Relaxed structures: Zr4S6SeTe

In Zr4S6SeTe, every Zr atom was replaced by Ti or Sn. Each began in the structure of Zr4S6SeTe, and the atoms and the lattice relaxed within its symmetry.

Zr4S6SeTe (P3m1), relaxed in SCAN+rVV10 (VASP):
{"group": "P3m1", "cell": {"a": 3.72, "c": 24.303}, "sites": [["S", "1b", "1/3", "2/3", 0.3167], ["S", "1b", "1/3", "2/3", 0.5586], ["S", "1c", "2/3", "1/3", 0.1997], ["S", "1c", "2/3", "1/3", 0.4418], ["S", "1c", "2/3", "1/3", 0.6839], ["S", "1c", "2/3", "1/3", 0.9337], ["Se", "1b", "1/3", "2/3", 0.808], ["Te", "1b", "1/3", "2/3", 0.0691], ["Zr", "1a", 0, 0, 0.2585], ["Zr", "1a", 0, 0, 0.5002], ["Zr", "1a", 0, 0, 0.741], ["Zr", "1a", 0, 0, 0.9887]]}

Ti4S6SeTe (P3m1), relaxed in rev-vdW-DF2 (VASP):
{"group": "P3m1", "cell": {"a": 3.442, "c": 23.464}, "sites": [["S", "1b", "1/3", "2/3", 0.3211], ["S", "1b", "1/3", "2/3", 0.5606], ["S", "1c", "2/3", "1/3", 0.2012], ["S", "1c", "2/3", "1/3", 0.4409], ["S", "1c", "2/3", "1/3", 0.6805], ["S", "1c", "2/3", "1/3", 0.9313], ["Se", "1b", "1/3", "2/3", 0.8074], ["Te", "1b", "1/3", "2/3", 0.0699], ["Ti", "1a", 0, 0, 0.2616], ["Ti", "1a", 0, 0, 0.5006], ["Ti", "1a", 0, 0, 0.738], ["Ti", "1a", 0, 0, 0.9869]]}

Sn4S6SeTe (P3m1), relaxed in r2SCAN+rVV10 (VASP) (doubtful: two programs disagree under rev-vdW-DF2):
{"group": "P3m1", "cell": {"a": 3.731, "c": 24.437}, "sites": [["S", "1b", "1/3", "2/3", 0.3198], ["S", "1b", "1/3", "2/3", 0.5595], ["S", "1c", "2/3", "1/3", 0.2015], ["S", "1c", "2/3", "1/3", 0.4416], ["S", "1c", "2/3", "1/3", 0.6808], ["S", "1c", "2/3", "1/3", 0.9307], ["Se", "1b", "1/3", "2/3", 0.8057], ["Sn", "1a", 0, 0, 0.261], ["Sn", "1a", 0, 0, 0.5006], ["Sn", "1a", 0, 0, 0.7401], ["Sn", "1a", 0, 0, 0.9899], ["Te", "1b", "1/3", "2/3", 0.0687]]}

Sn4S6SeTe (P3m1), relaxed in rev-vdW-DF2 (VASP) (doubtful: two programs disagree under rev-vdW-DF2):
{"group": "P3m1", "cell": {"a": 3.752, "c": 24.071}, "sites": [["S", "1b", "1/3", "2/3", 0.3222], ["S", "1b", "1/3", "2/3", 0.5614], ["S", "1c", "2/3", "1/3", 0.2002], ["S", "1c", "2/3", "1/3", 0.44], ["S", "1c", "2/3", "1/3", 0.6786], ["S", "1c", "2/3", "1/3", 0.9279], ["Se", "1b", "1/3", "2/3", 0.8075], ["Sn", "1a", 0, 0, 0.2617], ["Sn", "1a", 0, 0, 0.5008], ["Sn", "1a", 0, 0, 0.7397], ["Sn", "1a", 0, 0, 0.9889], ["Te", "1b", "1/3", "2/3", 0.0713]]}

Sn4S6SeTe (P3m1), relaxed in SCAN+rVV10 (VASP):
{"group": "P3m1", "cell": {"a": 3.725, "c": 24.478}, "sites": [["S", "1b", "1/3", "2/3", 0.3189], ["S", "1b", "1/3", "2/3", 0.5598], ["S", "1c", "2/3", "1/3", 0.2008], ["S", "1c", "2/3", "1/3", 0.4422], ["S", "1c", "2/3", "1/3", 0.6809], ["S", "1c", "2/3", "1/3", 0.9309], ["Se", "1b", "1/3", "2/3", 0.8057], ["Sn", "1a", 0, 0, 0.2603], ["Sn", "1a", 0, 0, 0.5011], ["Sn", "1a", 0, 0, 0.7402], ["Sn", "1a", 0, 0, 0.9901], ["Te", "1b", "1/3", "2/3", 0.0691]]}

Sn4S6SeTe (P3m1), held on the lattice of Zr4S6SeTe, relaxed in r2SCAN+rVV10 (VASP):
{"group": "P3m1", "cell": {"a": 3.723, "c": 24.154}, "sites": [["S", "1b", "1/3", "2/3", 0.3207], ["S", "1b", "1/3", "2/3", 0.5601], ["S", "1c", "2/3", "1/3", 0.201], ["S", "1c", "2/3", "1/3", 0.4408], ["S", "1c", "2/3", "1/3", 0.6801], ["S", "1c", "2/3", "1/3", 0.9298], ["Se", "1b", "1/3", "2/3", 0.8065], ["Sn", "1a", 0, 0, 0.2612], ["Sn", "1a", 0, 0, 0.5005], ["Sn", "1a", 0, 0, 0.7401], ["Sn", "1a", 0, 0, 0.9897], ["Te", "1b", "1/3", "2/3", 0.0695]]}

Sn4S6SeTe (P3m1), held on the lattice of Zr4S6SeTe, relaxed in rev-vdW-DF2 (VASP):
{"group": "P3m1", "cell": {"a": 3.693, "c": 23.99}, "sites": [["S", "1b", "1/3", "2/3", 0.3231], ["S", "1b", "1/3", "2/3", 0.5624], ["S", "1c", "2/3", "1/3", 0.1991], ["S", "1c", "2/3", "1/3", 0.4391], ["S", "1c", "2/3", "1/3", 0.6778], ["S", "1c", "2/3", "1/3", 0.9255], ["Se", "1b", "1/3", "2/3", 0.8086], ["Sn", "1a", 0, 0, 0.2617], ["Sn", "1a", 0, 0, 0.5008], ["Sn", "1a", 0, 0, 0.7398], ["Sn", "1a", 0, 0, 0.9876], ["Te", "1b", "1/3", "2/3", 0.0744]]}

Sn4S6SeTe (P3m1), held on the lattice of Zr4S6SeTe, relaxed in SCAN+rVV10 (VASP):
{"group": "P3m1", "cell": {"a": 3.72, "c": 24.296}, "sites": [["S", "1b", "1/3", "2/3", 0.3205], ["S", "1b", "1/3", "2/3", 0.5595], ["S", "1c", "2/3", "1/3", 0.2016], ["S", "1c", "2/3", "1/3", 0.4412], ["S", "1c", "2/3", "1/3", 0.6799], ["S", "1c", "2/3", "1/3", 0.9302], ["Se", "1b", "1/3", "2/3", 0.8058], ["Sn", "1a", 0, 0, 0.2615], ["Sn", "1a", 0, 0, 0.5005], ["Sn", "1a", 0, 0, 0.7397], ["Sn", "1a", 0, 0, 0.99], ["Te", "1b", "1/3", "2/3", 0.0696]]}
